Relaxed structures: Ta2Sn

In Ta2Sn, every Sn atom was replaced by Ge, Cd, In or Pb. Each began in the structure of Ta2Sn, and the atoms and the lattice relaxed within its symmetry.

Ta2Sn (I4/mmm), relaxed in r2SCAN (our DFT code):
{"group": "I4/mmm", "cell": {"a": 3.543, "c": 9.064}, "sites": [["Sn", "2a", 0, 0, 0], ["Ta", "4e", 0, 0, 0.3267]]}

Ta2Sn (I4/mmm), relaxed in PBEsol (our DFT code):
{"group": "I4/mmm", "cell": {"a": 3.516, "c": 9.049}, "sites": [["Sn", "2a", 0, 0, 0], ["Ta", "4e", 0, 0, 0.3258]]}

Ta2Sn (I4/mmm), relaxed in AM05 (VASP):
{"group": "I4/mmm", "cell": {"a": 3.511, "c": 9.059}, "sites": [["Sn", "2a", 0, 0, 0], ["Ta", "4e", 0, 0, 0.3255]]}

Ta2Sn (I4/mmm), relaxed in MS-B86bl (VASP):
{"group": "I4/mmm", "cell": {"a": 3.523, "c": 9.086}, "sites": [["Sn", "2a", 0, 0, 0], ["Ta", "4e", 0, 0, 0.3253]]}

Ta2Sn (I4/mmm), relaxed in r2SCAN+SOC (our DFT code):
{"group": "I4/mmm", "cell": {"a": 3.542, "c": 9.056}, "sites": [["Sn", "2a", 0, 0, 0], ["Ta", "4e", 0, 0, 0.3272]]}

Ta2Sn (I4/mmm), relaxed in HSE06 (our DFT code):
{"group": "I4/mmm", "cell": {"a": 3.542, "c": 9.041}, "sites": [["Sn", "2a", 0, 0, 0], ["Ta", "4e", 0, 0, 0.3263]]}

Ta2Ge (I4/mmm), relaxed in r2SCAN (our DFT code):
{"group": "I4/mmm", "cell": {"a": 3.424, "c": 8.695}, "sites": [["Ge", "2a", 0, 0, 0], ["Ta", "4e", 0, 0, 0.3348]]}

Ta2Ge (I4/mmm), relaxed in PBEsol (our DFT code):
{"group": "I4/mmm", "cell": {"a": 3.4, "c": 8.674}, "sites": [["Ge", "2a", 0, 0, 0], ["Ta", "4e", 0, 0, 0.3343]]}

Ta2Ge (I4/mmm), relaxed in AM05 (VASP):
{"group": "I4/mmm", "cell": {"a": 3.396, "c": 8.676}, "sites": [["Ge", "2a", 0, 0, 0], ["Ta", "4e", 0, 0, 0.3342]]}

Ta2Ge (I4/mmm), relaxed in MS-B86bl (VASP):
{"group": "I4/mmm", "cell": {"a": 3.407, "c": 8.699}, "sites": [["Ge", "2a", 0, 0, 0], ["Ta", "4e", 0, 0, 0.3341]]}

Ta2Ge (I4/mmm), relaxed in r2SCAN+SOC (our DFT code):
{"group": "I4/mmm", "cell": {"a": 3.42, "c": 8.694}, "sites": [["Ge", "2a", 0, 0, 0], ["Ta", "4e", 0, 0, 0.335]]}

Ta2Ge (I4/mmm), relaxed in HSE06 (our DFT code):
{"group": "I4/mmm", "cell": {"a": 3.422, "c": 8.687}, "sites": [["Ge", "2a", 0, 0, 0], ["Ta", "4e", 0, 0, 0.3363]]}

Ta2Cd (I4/mmm), relaxed in PBEsol (our DFT code):
{"group": "I4/mmm", "cell": {"a": 3.423, "c": 9.448}, "sites": [["Cd", "2a", 0, 0, 0], ["Ta", "4e", 0, 0, 0.3229]]}

Ta2Cd (I4/mmm), relaxed in AM05 (VASP):
{"group": "I4/mmm", "cell": {"a": 3.415, "c": 9.491}, "sites": [["Cd", "2a", 0, 0, 0], ["Ta", "4e", 0, 0, 0.3226]]}

Ta2Cd (I4/mmm), relaxed in MS-B86bl (VASP):
{"group": "I4/mmm", "cell": {"a": 3.423, "c": 9.615}, "sites": [["Cd", "2a", 0, 0, 0], ["Ta", "4e", 0, 0, 0.321]]}

Ta2Cd (I4/mmm), relaxed in r2SCAN+SOC (our DFT code):
{"group": "I4/mmm", "cell": {"a": 3.429, "c": 9.623}, "sites": [["Cd", "2a", 0, 0, 0], ["Ta", "4e", 0, 0, 0.3224]]}

Ta2Cd (I4/mmm), relaxed in HSE06 (our DFT code):
{"group": "I4/mmm", "cell": {"a": 3.436, "c": 9.637}, "sites": [["Cd", "2a", 0, 0, 0], ["Ta", "4e", 0, 0, 0.3214]]}

Ta2In (I4/mmm), relaxed in r2SCAN (our DFT code):
{"group": "I4/mmm", "cell": {"a": 3.494, "c": 9.401}, "sites": [["In", "2a", 0, 0, 0], ["Ta", "4e", 0, 0, 0.3202]]}

Ta2In (I4/mmm), relaxed in PBEsol (our DFT code):
{"group": "I4/mmm", "cell": {"a": 3.474, "c": 9.317}, "sites": [["In", "2a", 0, 0, 0], ["Ta", "4e", 0, 0, 0.3209]]}

Ta2In (I4/mmm), relaxed in AM05 (VASP):
{"group": "I4/mmm", "cell": {"a": 3.468, "c": 9.319}, "sites": [["In", "2a", 0, 0, 0], ["Ta", "4e", 0, 0, 0.3209]]}

Ta2In (I4/mmm), relaxed in MS-B86bl (VASP):
{"group": "I4/mmm", "cell": {"a": 3.478, "c": 9.415}, "sites": [["In", "2a", 0, 0, 0], ["Ta", "4e", 0, 0, 0.3194]]}

Ta2In (I4/mmm), relaxed in r2SCAN+SOC (our DFT code):
{"group": "I4/mmm", "cell": {"a": 3.492, "c": 9.388}, "sites": [["In", "2a", 0, 0, 0], ["Ta", "4e", 0, 0, 0.3208]]}

Ta2In (I4/mmm), relaxed in HSE06 (our DFT code):
{"group": "I4/mmm", "cell": {"a": 3.489, "c": 9.44}, "sites": [["In", "2a", 0, 0, 0], ["Ta", "4e", 0, 0, 0.319]]}

Ta2Pb (I4/mmm), relaxed in PBEsol (our DFT code):
{"group": "I4/mmm", "cell": {"a": 3.548, "c": 9.263}, "sites": [["Pb", "2a", 0, 0, 0], ["Ta", "4e", 0, 0, 0.3222]]}

Ta2Pb (I4/mmm), relaxed in AM05 (VASP):
{"group": "I4/mmm", "cell": {"a": 3.543, "c": 9.273}, "sites": [["Pb", "2a", 0, 0, 0], ["Ta", "4e", 0, 0, 0.3218]]}

Ta2Pb (I4/mmm), relaxed in MS-B86bl (VASP):
{"group": "I4/mmm", "cell": {"a": 3.556, "c": 9.312}, "sites": [["Pb", "2a", 0, 0, 0], ["Ta", "4e", 0, 0, 0.3215]]}

Ta2Pb (I4/mmm), relaxed in r2SCAN+SOC (our DFT code):
{"group": "I4/mmm", "cell": {"a": 3.577, "c": 9.228}, "sites": [["Pb", "2a", 0, 0, 0], ["Ta", "4e", 0, 0, 0.324]]}

Ta2Pb (I4/mmm), relaxed in HSE06 (our DFT code):
{"group": "I4/mmm", "cell": {"a": 3.575, "c": 9.212}, "sites": [["Pb", "2a", 0, 0, 0], ["Ta", "4e", 0, 0, 0.3237]]}

Ta2Ge (I4/mmm), held on the lattice of Ta2Sn, relaxed in r2SCAN (our DFT code):
{"group": "I4/mmm", "cell": {"a": 3.543, "c": 9.065}, "sites": [["Ge", "2a", 0, 0, 0], ["Ta", "4e", 0, 0, 0.3339]]}

Ta2Ge (I4/mmm), held on the lattice of Ta2Sn, relaxed in PBEsol (our DFT code):
{"group": "I4/mmm", "cell": {"a": 3.516, "c": 9.049}, "sites": [["Ge", "2a", 0, 0, 0], ["Ta", "4e", 0, 0, 0.3331]]}

Ta2Ge (I4/mmm), held on the lattice of Ta2Sn, relaxed in AM05 (VASP):
{"group": "I4/mmm", "cell": {"a": 3.511, "c": 9.059}, "sites": [["Ge", "2a", 0, 0, 0], ["Ta", "4e", 0, 0, 0.333]]}

Ta2Ge (I4/mmm), held on the lattice of Ta2Sn, relaxed in MS-B86bl (VASP):
{"group": "I4/mmm", "cell": {"a": 3.523, "c": 9.085}, "sites": [["Ge", "2a", 0, 0, 0], ["Ta", "4e", 0, 0, 0.3326]]}

Ta2Ge (I4/mmm), held on the lattice of Ta2Sn, relaxed in r2SCAN+SOC (our DFT code):
{"group": "I4/mmm", "cell": {"a": 3.542, "c": 9.056}, "sites": [["Ge", "2a", 0, 0, 0], ["Ta", "4e", 0, 0, 0.3342]]}

Ta2Ge (I4/mmm), held on the lattice of Ta2Sn, relaxed in HSE06 (our DFT code):
{"group": "I4/mmm", "cell": {"a": 3.541, "c": 9.042}, "sites": [["Ge", "2a", 0, 0, 0], ["Ta", "4e", 0, 0, 0.3358]]}
